Relaxed structures: MnCrB4

In MnCrB4, every Mn atom was replaced by Ti, Fe, Mo or W. Each began in the structure of MnCrB4, and the atoms and the lattice relaxed within its symmetry.

MnCrB4 (P6/mmm), spin-polarized, relaxed in PBEsol (our DFT code):
{"group": "P6/mmm", "cell": {"a": 2.958, "c": 11.664}, "sites": [["B", "2c", "1/3", "2/3", 0], ["B", "2d", "1/3", "2/3", 0.5], ["B", "4h", "1/3", "2/3", 0.2475], ["Cr", "2e", 0, 0, 0.3724], ["Mn", "2e", 0, 0, 0.1236]]}

MnCrB4 (P6/mmm), spin-polarized, relaxed in r2SCAN (GPAW) (doubtful):
{"group": "P6/mmm", "cell": {"a": 2.987, "c": 12.239}, "sites": [["B", "2c", "1/3", "2/3", 0], ["B", "2d", "1/3", "2/3", 0.5], ["B", "4h", "1/3", "2/3", 0.2517], ["Cr", "2e", 0, 0, 0.3735], ["Mn", "2e", 0, 0, 0.1272]]}

MnCrB4 (P6/mmm), spin-polarized, relaxed in MS-PBEl (VASP) (doubtful):
{"group": "P6/mmm", "cell": {"a": 2.984, "c": 12.061}, "sites": [["B", "2c", "1/3", "2/3", 0], ["B", "2d", "1/3", "2/3", 0.5], ["B", "4h", "1/3", "2/3", 0.2471], ["Cr", "2e", 0, 0, 0.3713], ["Mn", "2e", 0, 0, 0.1222]]}

MnCrB4 (P6/mmm), spin-polarized, relaxed in HSE06 (our DFT code) (doubtful):
{"group": "P6/mmm", "cell": {"a": 2.989, "c": 12.496}, "sites": [["B", "2c", "1/3", "2/3", 0], ["B", "2d", "1/3", "2/3", 0.5], ["B", "4h", "1/3", "2/3", 0.2566], ["Cr", "2e", 0, 0, 0.3764], ["Mn", "2e", 0, 0, 0.1289]]}

MnCrB4 (P6/mmm), spin-polarized, relaxed in HSEsol (our DFT code) (doubtful):
{"group": "P6/mmm", "cell": {"a": 2.973, "c": 12.256}, "sites": [["B", "2c", "1/3", "2/3", 0], ["B", "2d", "1/3", "2/3", 0.5], ["B", "4h", "1/3", "2/3", 0.255], ["Cr", "2e", 0, 0, 0.3753], ["Mn", "2e", 0, 0, 0.128]]}

TiCrB4 (P6/mmm), relaxed in PBEsol (our DFT code):
{"group": "P6/mmm", "cell": {"a": 2.999, "c": 12.075}, "sites": [["B", "2c", "1/3", "2/3", 0], ["B", "2d", "1/3", "2/3", 0.5], ["B", "4h", "1/3", "2/3", 0.2608], ["Cr", "2e", 0, 0, 0.3857], ["Ti", "2e", 0, 0, 0.1336]]}

TiCrB4 (P6/mmm), relaxed in r2SCAN (GPAW):
{"group": "P6/mmm", "cell": {"a": 3.004, "c": 12.224}, "sites": [["B", "2c", "1/3", "2/3", 0], ["B", "2d", "1/3", "2/3", 0.5], ["B", "4h", "1/3", "2/3", 0.261], ["Cr", "2e", 0, 0, 0.3866], ["Ti", "2e", 0, 0, 0.134]]}

TiCrB4 (P6/mmm), relaxed in MS-PBEl (VASP):
{"group": "P6/mmm", "cell": {"a": 3.01, "c": 12.258}, "sites": [["B", "2c", "1/3", "2/3", 0], ["B", "2d", "1/3", "2/3", 0.5], ["B", "4h", "1/3", "2/3", 0.2607], ["Cr", "2e", 0, 0, 0.3865], ["Ti", "2e", 0, 0, 0.1338]]}

TiCrB4 (P6/mmm), relaxed in HSE06 (our DFT code):
{"group": "P6/mmm", "cell": {"a": 2.992, "c": 12.105}, "sites": [["B", "2c", "1/3", "2/3", 0], ["B", "2d", "1/3", "2/3", 0.5], ["B", "4h", "1/3", "2/3", 0.2603], ["Cr", "2e", 0, 0, 0.3868], ["Ti", "2e", 0, 0, 0.1345]]}

TiCrB4 (P6/mmm), relaxed in HSEsol (our DFT code):
{"group": "P6/mmm", "cell": {"a": 2.981, "c": 12.002}, "sites": [["B", "2c", "1/3", "2/3", 0], ["B", "2d", "1/3", "2/3", 0.5], ["B", "4h", "1/3", "2/3", 0.2605], ["Cr", "2e", 0, 0, 0.3866], ["Ti", "2e", 0, 0, 0.1346]]}

CrFeB4 (P6/mmm), spin-polarized, relaxed in r2SCAN (GPAW) (doubtful):
{"group": "P6/mmm", "cell": {"a": 2.982, "c": 12.425}, "sites": [["B", "2c", "1/3", "2/3", 0], ["B", "2d", "1/3", "2/3", 0.5], ["B", "4h", "1/3", "2/3", 0.2548], ["Cr", "2e", 0, 0, 0.3762], ["Fe", "2e", 0, 0, 0.1282]]}

CrFeB4 (P6/mmm), spin-polarized, relaxed in MS-PBEl (VASP) (doubtful):
{"group": "P6/mmm", "cell": {"a": 2.997, "c": 11.742}, "sites": [["B", "2c", "1/3", "2/3", 0], ["B", "2d", "1/3", "2/3", 0.5], ["B", "4h", "1/3", "2/3", 0.243], ["Cr", "2e", 0, 0, 0.366], ["Fe", "2e", 0, 0, 0.1128]]}

CrFeB4 (P6/mmm), spin-polarized, relaxed in HSE06 (our DFT code) (doubtful):
{"group": "P6/mmm", "cell": {"a": 2.979, "c": 12.666}, "sites": [["B", "2c", "1/3", "2/3", 0], ["B", "2d", "1/3", "2/3", 0.5], ["B", "4h", "1/3", "2/3", 0.2573], ["Cr", "2e", 0, 0, 0.3783], ["Fe", "2e", 0, 0, 0.1282]]}

CrFeB4 (P6/mmm), spin-polarized, relaxed in HSEsol (our DFT code) (doubtful):
{"group": "P6/mmm", "cell": {"a": 2.967, "c": 12.485}, "sites": [["B", "2c", "1/3", "2/3", 0], ["B", "2d", "1/3", "2/3", 0.5], ["B", "4h", "1/3", "2/3", 0.2574], ["Cr", "2e", 0, 0, 0.3782], ["Fe", "2e", 0, 0, 0.1285]]}

CrMoB4 (P6/mmm), spin-polarized, relaxed in PBEsol (our DFT code):
{"group": "P6/mmm", "cell": {"a": 2.996, "c": 12.418}, "sites": [["B", "2c", "1/3", "2/3", 0], ["B", "2d", "1/3", "2/3", 0.5], ["B", "4h", "1/3", "2/3", 0.2649], ["Cr", "2e", 0, 0, 0.3802], ["Mo", "2e", 0, 0, 0.1322]]}

CrMoB4 (P6/mmm), spin-polarized, relaxed in r2SCAN (GPAW) (doubtful):
{"group": "P6/mmm", "cell": {"a": 3.016, "c": 12.688}, "sites": [["B", "2c", "1/3", "2/3", 0], ["B", "2d", "1/3", "2/3", 0.5], ["B", "4h", "1/3", "2/3", 0.2611], ["Cr", "2e", 0, 0, 0.3768], ["Mo", "2e", 0, 0, 0.1273]]}

CrMoB4 (P6/mmm), spin-polarized, relaxed in MS-PBEl (VASP) (doubtful):
{"group": "P6/mmm", "cell": {"a": 3.018, "c": 12.689}, "sites": [["B", "2c", "1/3", "2/3", 0], ["B", "2d", "1/3", "2/3", 0.5], ["B", "4h", "1/3", "2/3", 0.2619], ["Cr", "2e", 0, 0, 0.3773], ["Mo", "2e", 0, 0, 0.1277]]}

CrMoB4 (P6/mmm), spin-polarized, relaxed in HSE06 (our DFT code) (doubtful):
{"group": "P6/mmm", "cell": {"a": 3.014, "c": 12.628}, "sites": [["B", "2c", "1/3", "2/3", 0], ["B", "2d", "1/3", "2/3", 0.5], ["B", "4h", "1/3", "2/3", 0.2587], ["Cr", "2e", 0, 0, 0.3757], ["Mo", "2e", 0, 0, 0.1251]]}

CrMoB4 (P6/mmm), spin-polarized, relaxed in HSEsol (our DFT code) (doubtful):
{"group": "P6/mmm", "cell": {"a": 3.006, "c": 12.474}, "sites": [["B", "2c", "1/3", "2/3", 0], ["B", "2d", "1/3", "2/3", 0.5], ["B", "4h", "1/3", "2/3", 0.2598], ["Cr", "2e", 0, 0, 0.3758], ["Mo", "2e", 0, 0, 0.1254]]}

CrWB4 (P6/mmm), spin-polarized, unstable to distortion according to a learned potential, relaxed in r2SCAN (GPAW) (doubtful):
{"group": "P6/mmm", "cell": {"a": 3.01, "c": 12.76}, "sites": [["B", "2c", "1/3", "2/3", 0], ["B", "2d", "1/3", "2/3", 0.5], ["B", "4h", "1/3", "2/3", 0.2607], ["Cr", "2e", 0, 0, 0.3777], ["W", "2e", 0, 0, 0.1294]]}

CrWB4 (P6/mmm), spin-polarized, unstable to distortion according to a learned potential, relaxed in MS-PBEl (VASP) (doubtful):
{"group": "P6/mmm", "cell": {"a": 3.009, "c": 12.784}, "sites": [["B", "2c", "1/3", "2/3", 0], ["B", "2d", "1/3", "2/3", 0.5], ["B", "4h", "1/3", "2/3", 0.2619], ["Cr", "2e", 0, 0, 0.3785], ["W", "2e", 0, 0, 0.1299]]}

CrWB4 (P6/mmm), spin-polarized, unstable to distortion according to a learned potential, relaxed in HSEsol (our DFT code) (doubtful):
{"group": "P6/mmm", "cell": {"a": 2.999, "c": 12.596}, "sites": [["B", "2c", "1/3", "2/3", 0], ["B", "2d", "1/3", "2/3", 0.5], ["B", "4h", "1/3", "2/3", 0.2602], ["Cr", "2e", 0, 0, 0.3771], ["W", "2e", 0, 0, 0.1281]]}

TiCrB4 (P6/mmm), held on the lattice of MnCrB4, relaxed in PBEsol (our DFT code):
{"group": "P6/mmm", "cell": {"a": 2.958, "c": 11.665}, "sites": [["B", "2c", "1/3", "2/3", 0], ["B", "2d", "1/3", "2/3", 0.5], ["B", "4h", "1/3", "2/3", 0.2609], ["Cr", "2e", 0, 0, 0.385], ["Ti", "2e", 0, 0, 0.1334]]}

TiCrB4 (P6/mmm), held on the lattice of MnCrB4, relaxed in r2SCAN (GPAW):
{"group": "P6/mmm", "cell": {"a": 2.987, "c": 12.237}, "sites": [["B", "2c", "1/3", "2/3", 0], ["B", "2d", "1/3", "2/3", 0.5], ["B", "4h", "1/3", "2/3", 0.261], ["Cr", "2e", 0, 0, 0.3865], ["Ti", "2e", 0, 0, 0.1338]]}

TiCrB4 (P6/mmm), held on the lattice of MnCrB4, relaxed in MS-PBEl (VASP):
{"group": "P6/mmm", "cell": {"a": 2.984, "c": 12.057}, "sites": [["B", "2c", "1/3", "2/3", 0], ["B", "2d", "1/3", "2/3", 0.5], ["B", "4h", "1/3", "2/3", 0.2607], ["Cr", "2e", 0, 0, 0.3861], ["Ti", "2e", 0, 0, 0.1338]]}

TiCrB4 (P6/mmm), held on the lattice of MnCrB4, relaxed in HSE06 (our DFT code):
{"group": "P6/mmm", "cell": {"a": 2.991, "c": 12.68}, "sites": [["B", "2c", "1/3", "2/3", 0], ["B", "2d", "1/3", "2/3", 0.5], ["B", "4h", "1/3", "2/3", 0.2601], ["Cr", "2e", 0, 0, 0.3885], ["Ti", "2e", 0, 0, 0.1342]]}

TiCrB4 (P6/mmm), held on the lattice of MnCrB4, relaxed in HSEsol (our DFT code):
{"group": "P6/mmm", "cell": {"a": 2.973, "c": 12.258}, "sites": [["B", "2c", "1/3", "2/3", 0], ["B", "2d", "1/3", "2/3", 0.5], ["B", "4h", "1/3", "2/3", 0.2604], ["Cr", "2e", 0, 0, 0.3872], ["Ti", "2e", 0, 0, 0.1345]]}
